Relaxed structures: MgLaPdAg

Films of MgLaPdAg with (11-20) faces were cut to different thicknesses. Each has the bulk's composition, and bare surfaces. The in-plane lattice was held at the bulk's, and all atoms relaxed.

MgLaPdAg (R3m), relaxed in PBEsol (VASP):
{"group": "R3m", "cell": {"a": 4.641, "c": 14.241}, "sites": [["Ag", "3a", 0, 0, 0.2139], ["La", "3a", 0, 0, 0.9997], ["Mg", "3a", 0, 0, 0.4908], ["Pd", "3a", 0, 0, 0.7881]]}

The (11-20) surface of MgLaPdAg (R3m), 4.6 Å film, relaxed in r2SCAN (VASP):
8
Lattice="7.2545 -0.0462 0 -1.1914 5.4169 0 0 0 15.3207" pbc="T T F"
Mg 6.476 3.47 6.046
Ag 5.147 -0.013 6.357
La 2.869 2.443 6.604
Pd 1.19 4.898 7.214
Pd 5.413 2.166 8.106
La 5.9 5.128 8.716
Ag 0.924 2.719 8.964
Mg 3.445 0.785 9.274

The (11-20) surface of MgLaPdAg (R3m), 4.6 Å film, relaxed in PBEsol (VASP):
8
Lattice="7.1594 0.0001 0 -1.1418 5.3303 0 0 0 15.3207" pbc="T T F"
Mg 6.41 3.335 6.087
Ag 5.08 0.074 6.387
La 2.864 2.469 6.635
Pd 1.192 4.862 7.118
Pd 5.342 2.197 8.203
La 5.872 5.134 8.686
Ag 0.929 2.739 8.933
Mg 3.401 0.67 9.233

The (11-20) surface of MgLaPdAg (R3m), 7.0 Å film, relaxed in r2SCAN (VASP):
12
Lattice="7.2545 -0.0462 0 -1.1914 5.4169 0 0 0 17.6413" pbc="T T F"
Ag 5.247 0.195 6.435
Mg 6.312 3.098 6.498
La 2.893 2.459 6.665
Pd 1.185 4.918 6.693
La 0.087 0.201 8.821
Pd 4.983 2.485 8.821
Ag 0.749 3.144 8.821
Mg 2.7 5.271 8.821
Pd 1.185 4.918 10.948
La 2.893 2.459 10.976
Mg 6.312 3.098 11.143
Ag 5.247 0.195 11.207

The (11-20) surface of MgLaPdAg (R3m), 7.0 Å film, relaxed in PBEsol (VASP):
12
Lattice="7.1594 0.0001 0 -1.1418 5.3303 0 0 0 17.6413" pbc="T T F"
Ag 5.198 0.191 6.443
Mg 6.237 3.097 6.495
La 2.86 2.426 6.682
Pd 1.199 4.873 6.705
La 0.09 0.223 8.821
Pd 4.914 2.517 8.821
Ag 0.752 3.118 8.821
Mg 2.733 5.187 8.821
Pd 1.199 4.873 10.937
La 2.86 2.426 10.959
Mg 6.237 3.097 11.146
Ag 5.198 0.191 11.199

The (11-20) surface of MgLaPdAg (R3m), 9.3 Å film, relaxed in r2SCAN (VASP):
16
Lattice="7.2545 -0.0462 0 -1.1914 5.4169 0 0 0 19.9619" pbc="T T F"
Mg 6.48 2.951 6.444
Ag 5.141 0.289 6.475
La 2.938 2.59 6.61
Pd 1.135 4.925 6.666
Pd 5.155 2.312 8.731
La 0.013 0.029 8.792
Ag 0.853 3.09 8.848
Mg 3.586 0.041 8.867
Ag 5.076 0.358 11.114
Mg 6.617 2.727 11.095
La 3.045 2.715 11.17
Pd 0.932 5.044 11.231
Pd 5.358 2.193 13.296
La 5.97 5.275 13.352
Mg 3.448 0.266 13.518
Ag 0.918 3.021 13.487

The (11-20) surface of MgLaPdAg (R3m), 9.3 Å film, relaxed in PBEsol (VASP):
16
Lattice="7.1594 0.0001 0 -1.1418 5.3303 0 0 0 19.9619" pbc="T T F"
Mg 6.39 2.958 6.448
Ag 5.101 0.274 6.503
La 2.904 2.542 6.63
Pd 1.138 4.887 6.681
Pd 5.087 2.338 8.747
La 0.017 0.047 8.802
Ag 0.867 3.056 8.844
Mg 3.568 0.048 8.872
Ag 5.018 0.39 11.118
Mg 6.577 2.713 11.09
La 3.026 2.712 11.16
Pd 0.936 5.003 11.215
Pd 5.289 2.221 13.281
La 5.913 5.207 13.332
Mg 3.381 0.293 13.514
Ag 0.95 2.94 13.459
